Relaxed structures: FeV2TeS5

In FeV2TeS5, every S atom was replaced by O or Se. Each began in the structure of FeV2TeS5, and the atoms and the lattice relaxed within its symmetry.

FeV2TeS5 (Cm), spin-polarized, unstable to distortion according to a learned potential, relaxed in rVV10 (our DFT code):
{"group": "Cm", "cell": {"a": 12.55, "b": 3.168, "c": 9.697, "beta": 116.33}, "sites": [["Fe", "2a", 0.0053, 0, 0.0147], ["S", "2a", 0.0078, 0, 0.2459], ["S", "2a", 0.1703, 0.5, 0.5498], ["S", "2a", 0.2023, 0, 0.1249], ["S", "2a", 0.3052, 0.5, 0.8811], ["S", "2a", 0.315, 0, 0.4443], ["Te", "2a", 0.0107, 0, 0.7479], ["V", "2a", 0.1651, 0.5, 0.2866], ["V", "2a", 0.3183, 0, 0.705]]}

FeV2TeS5 (Cm), spin-polarized, unstable to distortion according to a learned potential, relaxed in vdW-DF (SIESTA):
{"group": "Cm", "cell": {"a": 13.199, "b": 3.225, "c": 10.039, "beta": 117.38}, "sites": [["Fe", "2a", 0.0051, 0, 0.0139], ["S", "2a", 0.0135, 0, 0.2438], ["S", "2a", 0.1716, 0.5, 0.5492], ["S", "2a", 0.1974, 0, 0.1282], ["S", "2a", 0.3102, 0.5, 0.8774], ["S", "2a", 0.3122, 0, 0.4465], ["Te", "2a", 0.007, 0, 0.7506], ["V", "2a", 0.1672, 0.5, 0.2907], ["V", "2a", 0.3157, 0, 0.6997]]}

FeV2TeSe5 (Cm), held on the lattice of FeV2TeS5, spin-polarized, relaxed in rVV10 (our DFT code):
{"group": "Cm", "cell": {"a": 12.549, "b": 3.168, "c": 9.697, "beta": 116.33}, "sites": [["Fe", "2a", 0.0044, 0, 0.0099], ["Se", "2a", 0.165, 0.5, 0.5505], ["Se", "2a", 0.2105, 0, 0.1154], ["Se", "2a", 0.2956, 0.5, 0.8902], ["Se", "2a", 0.3284, 0, 0.4429], ["Se", "2a", 0.4957, 0.5, 0.2478], ["Te", "2a", 0.0119, 0, 0.7481], ["V", "2a", 0.1597, 0.5, 0.2787], ["V", "2a", 0.3288, 0, 0.7163]]}
